Relaxed structures: Mo3Si

In Mo3Si, a fraction x of the Si atoms was replaced by Ge. Every composition used one cell of 8 atoms with 2 of these sites, and the atoms and the lattice relaxed.

Mo6SiGe (Pm-3), relaxed in PBEsol (VASP):
{"group": "Pm-3", "cell": {"a": 4.889}, "sites": [["Ge", "1b", 0.5, 0.5, 0.5], ["Mo", "6f", 0, 0.5, 0.2482], ["Si", "1a", 0, 0, 0]]}

Mo6SiGe (Pm-3), relaxed in LDA (GPAW):
{"group": "Pm-3", "cell": {"a": 4.852}, "sites": [["Ge", "1b", 0.5, 0.5, 0.5], ["Mo", "6f", 0, 0.5, 0.2483], ["Si", "1a", 0, 0, 0]]}
